Magnetic moments of TmNi2BSi (Cmcm)

The starting structure is that of CeRu2CP (Cmcm), with Ce replaced by Tm, Ru replaced by Ni, P replaced by Si, and C replaced by B.

VASP relaxed the atoms and the lattice in PBE, with PBE PAW potentials (B, Si, Ni_pv, Tm_3), a 520 eV cutoff, Gaussian smearing of 0.1 eV and 7×7×4 k-points along the computed cell's own vectors. The spins are collinear and spin–orbit coupling is left out, so no moment has an orbital part. An atom's moment is the part within a sphere round it, so the atoms' moments needn't add up to the cell's.

Computing times, on virtual CPUs of a shared server
Method | k-points | Work | Runs | Total CPU time
PBE (VASP) | 7×7×4 | 1 cell of 10 atoms, relaxed | 5 | 1.7 h
A total includes any relaxation, mostly from another method's geometry, and further runs for band edges, spin states, other properties or references, whose cells and meshes can differ.

The 4f electrons of Tm are frozen in the core, as in Tm³⁺, so no computed moment includes theirs. By Hund's rules the free ion has 7 μB, from spin and orbit together, and a crystal's field can lower that. The PBE formation energy is against the pure elements, each relaxed by the same method, and has no fitted corrections. In a test on known compounds, such values lay typically 0.05 eV per atom from measured enthalpies, and over 0.18 in one case of ten. It doesn't show whether the crystal is stable against other compounds.

The crystal is orthorhombic, Cmcm (No. 63), with a = 3.815 Å, b = 10.646 Å, c = 6.643 Å. These and the sites are of the conventional cell, and the computed one has 10 atoms.

Element | Site | Position | Spin moment in PBE, without the 4f electrons of Tm (μB)
B | 4b | 0, 1/2, 0 | 0.00
Si | 4c | 0, 0.2296, 3/4 | 0.00
Ni | 8f | 0, 0.3305, 0.0604 | 0.00
Tm | 4c | 0, 0.0522, 1/4 | 0.00

Property | Method and value
Net spin moment of the 10-atom cell, without the 4f electrons of Tm | PBE gives 0.00 μB
Formation energy | PBE gives −0.555 eV/atom
Volume | PBE gives 13.49 Å³ per atom

In PBE the state given has no atom with a moment of 0.1 μB or more, and no gap or one of under 0.1 eV. Its spins started with sizes of 1.5 μB on Ni. The crystal was first relaxed from a start with parallel spins, and two other patterns of signs were then tried at that geometry. Both ended with much the same moments as the first. An order that wasn't tried may lie lower. The relaxation kept the symmetry of the atoms and their starting spins. Any distortions of under 0.02 Å were then averaged out.